Relaxed structures: Ge2Ga2O5

In Ge2Ga2O5, every Ge atom was replaced by Cd or Sn. Each began in the structure of Ge2Ga2O5, and the atoms and the lattice relaxed within its symmetry.

Sn2Ga2O5 (P-3m1), held on the lattice of Ge2Ga2O5, relaxed in rev-vdW-DF2 (VASP):
{"group": "P-3m1", "cell": {"a": 3.104, "c": 12.826}, "sites": [["Ga", "2c", 0, 0, 0.3634], ["O", "1a", 0, 0, 0], ["O", "2d", "1/3", "2/3", 0.2611], ["O", "2d", "1/3", "2/3", 0.584], ["Sn", "2d", "1/3", "2/3", 0.8713]]}
